K2HSeI (P21/m)

K2HSeI was built from K2HSBr (P21/m) by replacing Br by I, then replacing S by Se.

Method
We optimised the atoms and lattice with plane-wave r2SCAN in our DFT code, keeping the symmetry. We then ran the hybrid HSE06 (our DFT code) on the result. For comparison we relaxed it with PBEsol (our DFT code) and TM (VASP).

Computing times, on virtual CPUs of a shared AMD EPYC server
Method | k-points | One run
r2SCAN (our DFT code) | 4×5×3 | 64 s on 1 CPU
PBEsol (our DFT code) | 4×5×3 | 42 s on 1 CPU
TM (VASP) | 4×5×3 | not given
r2SCAN+D3(BJ)-ATM (our DFT code) | 4×5×3 | 32 s on 1 CPU
HSE06 (our DFT code) | 2×3×2 | 49 s on 1 CPU
DD-RSH-CAM (VASP) | 2×3×2 | not given
One run is the wall time to compute the 10-atom cell from scratch, at fixed geometry with those k-points, plus any analysis of its bands, orbitals and charges, which differs between methods. One run of DD-RSH-CAM (VASP) leaves out the run for its permittivity.

Spin-orbit coupling is left out of the properties listed below, though the crystal holds I. The formation energy's elemental references include the I2 molecule. TM is Tao and Mo's meta-GGA, which comes from an expansion of the density matrix. TM typically makes a semiconductor's gap 1.0 eV too narrow.

Structure
The crystal is monoclinic, P21/m (No. 11), with a = 6.978 Å, b = 5.092 Å, c = 9.439 Å, β = 97.1°. Its sites are H 2e (0.364, 1/4, 0.251); Se 2e (0.228, 1/4, 0.119); K 2e (0.220, 3/4, 0.359), 2e (0.730, 1/4, 0.108); I 2e (0.275, 1/4, 0.627).

Properties
Property | r2SCAN | HSE06 | PBEsol | TM
Band gap (eV) | 3.67 | 4.13 | 3.01 | 3.28
Formation energy (eV/atom) | −1.223 | n/a | −1.062 | −1.118
Volume per atom (Å³) | 33.28 | n/a | 31.96 | 31.72
Mean static permittivity | 5.4 | n/a | 6.0 | n/a
Bulk modulus (GPa) | n/a | n/a | 13 | n/a
Harmonic-mean electron mass (m_e) | 0.365 | n/a | 0.332 | 0.351

In r2SCAN the gap is direct; the valence edge is mainly Se p; the conduction edge is mainly K s. The hybrid DD-RSH-CAM in the program VASP disagrees on the band gap, giving 5.75 eV. Local-orbital LDA in the program SIESTA disagrees on the volume per atom, giving 29.23 Å³.

Stability
At 0 K, r2SCAN finds no imaginary vibration at the zone centre.